Relaxed structures: VIr

In VIr, one Ir atom in 16 was replaced by Co, Ru or Pt. All runs used one cell of 32 atoms, in which the atoms and the lattice relaxed.

VIr (P4/mmm), relaxed in r2SCAN+SOC:
{"group": "P4/mmm", "cell": {"a": 2.734, "c": 3.649}, "sites": [["Ir", "1d", 0.5, 0.5, 0.5], ["V", "1a", 0, 0, 0]]}

Co substituting for Ir in VIr (P4/mmm), 1 in 16, relaxed in r2SCAN:
{"group": "I4/mmm", "cell": {"a": 7.718, "c": 14.527}, "sites": [["Co", "2a", 0, 0, 0], ["Ir", "2b", 0, 0, 0.5], ["Ir", "4c", 0, 0.5, 0], ["Ir", "4d", 0, 0.5, 0.25], ["Ir", "4e", 0, 0, 0.2551], ["Ir", "8f", 0.25, 0.25, 0.25], ["Ir", "8h", 0.2463, 0.2463, 0], ["V", "16n", 0, 0.2419, 0.1236], ["V", "16n", 0, 0.2557, 0.375]]}

Co substituting for Ir in VIr (P4/mmm), 1 in 16, relaxed in PBEsol:
{"group": "I4/mmm", "cell": {"a": 7.66, "c": 14.536}, "sites": [["Co", "2a", 0, 0, 0], ["Ir", "2b", 0, 0, 0.5], ["Ir", "4c", 0, 0.5, 0], ["Ir", "4d", 0, 0.5, 0.25], ["Ir", "4e", 0, 0, 0.2514], ["Ir", "8f", 0.25, 0.25, 0.25], ["Ir", "8h", 0.2463, 0.2463, 0], ["V", "16n", 0, 0.245, 0.1234], ["V", "16n", 0, 0.2527, 0.375]]}

Co substituting for Ir in VIr (P4/mmm), 1 in 16, relaxed in HSE06 (doubtful: the cells may differ in a second way, such as a distortion that only some of them made, so their differences needn't come from the stated change):
{"group": "I4/mmm", "cell": {"a": 7.726, "c": 14.338}, "sites": [["Co", "2a", 0, 0, 0], ["Ir", "2b", 0, 0, 0.5], ["Ir", "4c", 0, 0.5, 0], ["Ir", "4d", 0, 0.5, 0.25], ["Ir", "4e", 0, 0, 0.2703], ["Ir", "8f", 0.25, 0.25, 0.25], ["Ir", "8h", 0.2482, 0.2482, 0], ["V", "16n", 0, 0.2294, 0.1242], ["V", "16n", 0, 0.2677, 0.3757]]}

Ru substituting for Ir in VIr (P4/mmm), 1 in 16, relaxed in r2SCAN (doubtful: the cells may differ in a second way, such as a distortion that only some of them made, so their differences needn't come from the stated change):
{"group": "I4/mmm", "cell": {"a": 7.76, "c": 14.491}, "sites": [["Ir", "2b", 0, 0, 0.5], ["Ir", "4c", 0, 0.5, 0], ["Ir", "4d", 0, 0.5, 0.25], ["Ir", "4e", 0, 0, 0.2406], ["Ir", "8f", 0.25, 0.25, 0.25], ["Ir", "8h", 0.2492, 0.2492, 0.5], ["Ru", "2a", 0, 0, 0], ["V", "16n", 0, 0.2434, 0.3738], ["V", "16n", 0, 0.2563, 0.1234]]}

Ru substituting for Ir in VIr (P4/mmm), 1 in 16, relaxed in PBEsol:
{"group": "I4/mmm", "cell": {"a": 7.695, "c": 14.52}, "sites": [["Ir", "2b", 0, 0, 0.5], ["Ir", "4c", 0, 0.5, 0], ["Ir", "4d", 0, 0.5, 0.25], ["Ir", "4e", 0, 0, 0.2469], ["Ir", "8f", 0.25, 0.25, 0.25], ["Ir", "8h", 0.2493, 0.2493, 0.5], ["Ru", "2a", 0, 0, 0], ["V", "16n", 0, 0.248, 0.3743], ["V", "16n", 0, 0.2513, 0.1239]]}

Ru substituting for Ir in VIr (P4/mmm), 1 in 16, relaxed in HSE06 (doubtful: the cells may differ in a second way, such as a distortion that only some of them made, so their differences needn't come from the stated change):
{"group": "I4/mmm", "cell": {"a": 7.78, "c": 14.28}, "sites": [["Ir", "2b", 0, 0, 0.5], ["Ir", "4c", 0, 0.5, 0], ["Ir", "4d", 0, 0.5, 0.25], ["Ir", "4e", 0, 0, 0.2245], ["Ir", "8f", 0.25, 0.25, 0.25], ["Ir", "8h", 0.2495, 0.2495, 0], ["Ru", "2a", 0, 0, 0], ["V", "16n", 0, 0.2309, 0.3726], ["V", "16n", 0, 0.2678, 0.1228]]}

Pt substituting for Ir in VIr (P4/mmm), 1 in 16, relaxed in r2SCAN:
{"group": "I4/mmm", "cell": {"a": 7.739, "c": 14.606}, "sites": [["Ir", "2b", 0, 0, 0.5], ["Ir", "4c", 0, 0.5, 0], ["Ir", "4d", 0, 0.5, 0.25], ["Ir", "4e", 0, 0, 0.244], ["Ir", "8f", 0.25, 0.25, 0.25], ["Ir", "8h", 0.2491, 0.2491, 0], ["Pt", "2a", 0, 0, 0], ["V", "16n", 0, 0.2449, 0.3747], ["V", "16n", 0, 0.257, 0.1257]]}

Pt substituting for Ir in VIr (P4/mmm), 1 in 16, relaxed in PBEsol:
{"group": "I4/mmm", "cell": {"a": 7.683, "c": 14.6}, "sites": [["Ir", "2b", 0, 0, 0.5], ["Ir", "4c", 0, 0.5, 0], ["Ir", "4d", 0, 0.5, 0.25], ["Ir", "4e", 0, 0, 0.2469], ["Ir", "8f", 0.25, 0.25, 0.25], ["Ir", "8h", 0.2493, 0.2493, 0], ["Pt", "2a", 0, 0, 0], ["V", "16n", 0, 0.2471, 0.3749], ["V", "16n", 0, 0.2546, 0.1258]]}

Pt substituting for Ir in VIr (P4/mmm), 1 in 16, relaxed in r2SCAN+SOC:
{"group": "I4/mmm", "cell": {"a": 7.729, "c": 14.632}, "sites": [["Ir", "2b", 0, 0, 0.5], ["Ir", "4c", 0, 0.5, 0], ["Ir", "4d", 0, 0.5, 0.25], ["Ir", "4e", 0, 0, 0.244], ["Ir", "8f", 0.25, 0.25, 0.25], ["Ir", "8h", 0.2492, 0.2492, 0], ["Pt", "2a", 0, 0, 0], ["V", "16n", 0, 0.2449, 0.3747], ["V", "16n", 0, 0.2568, 0.1256]]}

Pt substituting for Ir in VIr (P4/mmm), 1 in 16, relaxed in HSE06 (doubtful: the cells may differ in a second way, such as a distortion that only some of them made, so their differences needn't come from the stated change):
{"group": "I4/mmm", "cell": {"a": 7.726, "c": 14.497}, "sites": [["Ir", "2b", 0, 0, 0.5], ["Ir", "4c", 0, 0.5, 0], ["Ir", "4d", 0, 0.5, 0.25], ["Ir", "4e", 0, 0, 0.232], ["Ir", "8f", 0.25, 0.25, 0.25], ["Ir", "8h", 0.2481, 0.2481, 0], ["Pt", "2a", 0, 0, 0], ["V", "16n", 0, 0.2345, 0.3737], ["V", "16n", 0, 0.2658, 0.125]]}
